Relaxed structures: TiNi2AuZn2

Films of TiNi2AuZn2 with (110) faces were cut to different thicknesses. Each has the bulk's composition, and bare surfaces. The in-plane lattice was held at the bulk's, and all atoms relaxed.

The (110) surface of TiNi2AuZn2 (P4mm), 4.2 Å film, relaxed in PBE:
12
Lattice="9.5316 0 0 0 4.1806 0 0 0 15.0904" pbc="T T F"
Zn 4.763 0 6.165
Zn 1.87 0 6.459
Ti 7.568 0 6.498
Au 9.516 2.09 6.504
Ni 6.151 2.09 6.71
Ni 3.493 2.09 6.801
Ni 3.493 0 8.29
Ni 6.151 0 8.38
Au 9.516 0 8.586
Zn 1.87 2.09 8.631
Ti 7.568 2.09 8.593
Zn 4.763 2.09 8.926

The (110) surface of TiNi2AuZn2 (P4mm), 6.3 Å film, relaxed in PBE:
18
Lattice="9.5316 0 0 0 4.1806 0 0 0 17.1808" pbc="T T F"
Zn 1.916 0 6.444
Zn 4.715 0 6.384
Ti 7.567 0 6.506
Au 0.062 2.09 6.501
Ni 3.335 2.09 6.655
Ni 6.182 2.09 6.661
Au 0.05 0 8.59
Ni 3.337 0 8.59
Ni 6.251 0 8.59
Zn 1.867 2.09 8.59
Zn 4.737 2.09 8.59
Ti 7.694 2.09 8.59
Ni 3.335 2.09 10.526
Ni 6.182 2.09 10.52
Zn 1.916 0 10.737
Ti 7.567 0 10.675
Au 0.062 2.09 10.68
Zn 4.715 0 10.797

The (110) surface of TiNi2AuZn2 (P4mm), 8.4 Å film, spin-polarized, relaxed in PBE:
24
Lattice="9.5316 0 0 0 4.1806 0 0 0 19.2712" pbc="T T F"
Zn 1.915 0 6.33
Zn 4.703 0 6.294
Ti 7.583 0 6.534
Au 0.126 2.09 6.502
Ni 3.359 2.09 6.705
Ni 6.11 2.09 6.718
Ni 3.311 0 8.454
Ni 6.175 0 8.49
Au 0.088 0 8.56
Ti 7.676 2.09 8.596
Zn 1.907 2.09 8.675
Zn 4.705 2.09 8.736
Zn 4.705 0 10.535
Zn 1.907 0 10.596
Ti 7.676 0 10.675
Au 0.088 2.09 10.711
Ni 3.311 2.09 10.817
Ni 6.175 2.09 10.781
Ni 3.359 0 12.566
Ni 6.11 0 12.554
Ti 7.583 2.09 12.737
Au 0.126 0 12.769
Zn 1.915 2.09 12.942
Zn 4.703 2.09 12.977
